Relaxed structures: La2Pd2Au3

Films of La2Pd2Au3 with (001) faces were cut to different thicknesses. Each has the bulk's composition, and bare surfaces. Indices refer to the conventional cell of the ordered crystal (C2/m). The in-plane lattice was held at the bulk's, and all atoms relaxed.

La2Pd2Au3 (C2/m), relaxed in SOGGA (VASP):
{"group": "C2/m", "cell": {"a": 9.85, "b": 4.404, "c": 7.124, "beta": 111.3}, "sites": [["Au", "2a", 0, 0, 0], ["Au", "4i", 0.1231, 0, 0.4341], ["La", "4i", 0.1324, 0.5, 0.7596], ["Pd", "4i", 0.149, 0.5, 0.1966]]}

La2Pd2Au3 (C2/m), relaxed in r2SCAN+SOC (our DFT code):
{"group": "C2/m", "cell": {"a": 10.067, "b": 4.41, "c": 7.244, "beta": 110.18}, "sites": [["Au", "2a", 0, 0, 0], ["Au", "4i", 0.1211, 0, 0.4338], ["La", "4i", 0.1317, 0.5, 0.7607], ["Pd", "4i", 0.1524, 0.5, 0.2006]]}

The (001) surface of La2Pd2Au3 (C2/m), 6.7 Å film, relaxed in r2SCAN (our DFT code):
7
Lattice="4.3968 0 0 -2.1984 5.0358 0 0 0 18.8078" pbc="T T F"
Au 0 2.627 6.533
La 2.198 0.631 7.688
Pd 2.198 3.702 8.103
Au 0 2.585 9.404
Pd 2.198 1.469 10.705
La 2.198 4.539 11.12
Au 0 2.543 12.275

The (001) surface of La2Pd2Au3 (C2/m), 6.7 Å film, relaxed in PBEsol (our DFT code):
7
Lattice="4.3987 0 0 -2.1993 4.962 0 0 0 18.8078" pbc="T T F"
Au 0 2.633 6.596
La 2.199 0.619 7.745
Pd 2.199 3.629 8.09
Au 0 2.547 9.404
Pd 2.199 1.465 10.718
La 2.199 4.476 11.063
Au 0 2.462 12.212

The (001) surface of La2Pd2Au3 (C2/m), 6.7 Å film, relaxed in SOGGA (VASP):
7
Lattice="4.405 0 0 -2.2025 4.9253 0 0 0 18.8078" pbc="T T F"
Au 0 2.615 6.617
La 2.203 0.6 7.761
Pd 2.203 3.577 8.099
Au 0 2.528 9.404
Pd 2.203 1.48 10.708
La 2.203 4.457 11.047
Au 0 2.442 12.191

The (001) surface of La2Pd2Au3 (C2/m), 6.7 Å film, relaxed in r2SCAN+SOC (our DFT code):
7
Lattice="4.408 0 0 -2.204 5.0348 0 0 0 18.8078" pbc="T T F"
Au 0 2.635 6.579
La 2.204 0.629 7.688
Pd 2.204 3.684 8.112
Au 0 2.585 9.404
Pd 2.204 1.485 10.696
La 2.204 4.54 11.12
Au 0 2.534 12.229

The (001) surface of La2Pd2Au3 (C2/m), 13.4 Å film, relaxed in r2SCAN (our DFT code):
14
Lattice="4.3968 0 0 -2.1984 5.0358 0 0 0 25.507" pbc="T T F"
Au 0 2.72 6.5
La 2.198 0.717 7.603
Pd 2.198 3.8 8.003
Au 0 2.605 9.361
Pd 2.198 1.585 10.688
La 2.198 4.564 10.938
Au 0 2.488 12.332
Au 2.198 0.231 13.175
La 2.198 3.192 14.569
Pd 0 1.134 14.819
Au 2.198 0.115 16.146
Pd 2.198 3.956 17.504
La 0 2.003 17.904
Au 0 5.035 19.007

The (001) surface of La2Pd2Au3 (C2/m), 13.4 Å film, relaxed in PBEsol (our DFT code):
14
Lattice="4.3987 0 0 -2.1993 4.962 0 0 0 25.507" pbc="T T F"
Au 0 2.636 6.63
La 2.199 0.639 7.731
Pd 2.199 3.655 8.082
Au 0 2.552 9.436
Pd 2.199 1.547 10.715
La 2.199 4.474 10.99
Au 0 2.44 12.332
Au 2.199 0.239 13.175
La 2.199 3.168 14.517
Pd 0 1.133 14.791
Au 2.199 0.127 16.071
Pd 2.199 3.987 17.425
La 0 2.041 17.776
Au 2.199 0.044 18.877

The (001) surface of La2Pd2Au3 (C2/m), 13.4 Å film, relaxed in SOGGA (VASP):
14
Lattice="4.405 0 0 -2.2025 4.9253 0 0 0 25.507" pbc="T T F"
Au 0 2.579 6.681
La 2.202 0.584 7.78
Pd 2.203 3.564 8.122
Au 0 2.518 9.467
Pd 2.202 1.532 10.724
La 2.203 4.432 11.016
Au 0 2.414 12.333
Au 2.203 0.246 13.174
La 2.202 3.153 14.491
Pd 0 1.128 14.783
Au 2.202 0.142 16.04
Pd 2.203 4.02 17.385
La 0 2.076 17.727
Au 2.203 0.08 18.826

The (001) surface of La2Pd2Au3 (C2/m), 13.4 Å film, relaxed in r2SCAN+SOC (our DFT code):
14
Lattice="4.408 0 0 -2.204 5.0348 0 0 0 25.507" pbc="T T F"
Au 0 2.704 6.568
La 2.204 0.698 7.624
Pd 2.204 3.762 8.037
Au 0 2.592 9.39
Pd 2.204 1.595 10.712
La 2.204 4.565 10.959
Au 0 2.495 12.327
Au 2.204 0.224 13.18
La 2.204 3.189 14.548
Pd 0 1.124 14.795
Au 2.204 0.127 16.117
Pd 2.204 3.992 17.47
La 0 2.021 17.883
Au 2.204 0.015 18.939

The (001) surface of La2Pd2Au3 (C2/m), 20.1 Å film, relaxed in r2SCAN (our DFT code):
21
Lattice="4.3968 0 0 -2.1984 5.0358 0 0 0 32.2061" pbc="T T F"
Au 0 2.771 6.425
La 2.198 0.767 7.536
Pd 2.198 3.855 7.92
Au 0 2.672 9.288
Pd 2.198 1.644 10.629
La 2.198 4.635 10.861
Au 0 2.582 12.243
Au 2.198 0.321 13.13
La 2.198 3.299 14.474
Pd 0 1.217 14.732
Au 2.198 0.134 16.103
Pd 2.198 4.087 17.474
La 0 2.005 17.732
Au 0 4.984 19.076
Au 2.198 2.723 19.963
La 0 0.67 21.345
Pd 0 3.66 21.577
Au 2.198 2.633 22.918
Pd 0 1.449 24.286
La 0 4.538 24.67
Au 2.198 2.533 25.781

The (001) surface of La2Pd2Au3 (C2/m), 20.1 Å film, relaxed in PBEsol (our DFT code):
21
Lattice="4.3987 0 0 -2.1993 4.962 0 0 0 32.2061" pbc="T T F"
Au 0 2.684 6.623
La 2.199 0.684 7.736
Pd 2.199 3.703 8.071
Au 0 2.611 9.434
Pd 2.199 1.592 10.724
La 2.199 4.526 10.989
Au 0 2.503 12.319
Au 2.199 0.295 13.194
La 2.199 3.229 14.504
Pd 0 1.167 14.768
Au 2.199 0.132 16.103
Pd 2.199 4.06 17.438
La 0 1.998 17.702
Au 0 4.932 19.012
Au 2.199 2.724 19.887
La 0 0.701 21.217
Pd 0 3.635 21.482
Au 2.199 2.616 22.772
Pd 0 1.524 24.135
La 0 4.542 24.47
Au 2.199 2.543 25.583

The (001) surface of La2Pd2Au3 (C2/m), 20.1 Å film, relaxed in SOGGA (VASP):
21
Lattice="4.405 0 0 -2.2025 4.9253 0 0 0 32.2061" pbc="T T F"
Au 0 2.548 6.707
La 2.202 0.555 7.811
Pd 2.203 3.538 8.143
Au 0 2.508 9.496
Pd 2.203 1.514 10.76
La 2.202 4.42 11.045
Au 0 2.415 12.352
Au 2.203 0.246 13.221
La 2.203 3.163 14.511
Pd 0 1.112 14.79
Au 2.203 0.131 16.103
Pd 2.203 4.076 17.416
La 0 2.025 17.695
Au 2.203 0.017 18.985
Au 2.203 2.773 19.854
La 0 0.768 21.161
Pd 0 3.674 21.446
Au 2.202 2.68 22.71
Pd 0 1.65 24.063
La 0 4.633 24.395
Au 2.203 2.64 25.499

The (001) surface of La2Pd2Au3 (C2/m), 20.1 Å film, relaxed in r2SCAN+SOC (our DFT code):
21
Lattice="4.408 0 0 -2.204 5.0348 0 0 0 32.2061" pbc="T T F"
Au 0 2.771 6.516
La 2.204 0.763 7.582
Pd 2.204 3.831 7.976
Au 0 2.671 9.342
Pd 2.204 1.659 10.677
La 2.204 4.641 10.906
Au 0 2.588 12.264
Au 2.204 0.309 13.16
La 2.204 3.288 14.482
Pd 0 1.2 14.733
Au 2.204 0.134 16.103
Pd 2.204 4.104 17.473
La 0 2.016 17.724
Au 0 4.994 19.046
Au 2.204 2.715 19.942
La 0 0.662 21.3
Pd 0 3.644 21.529
Au 2.204 2.632 22.864
Pd 0 1.473 24.23
La 0 4.541 24.625
Au 2.204 2.532 25.69
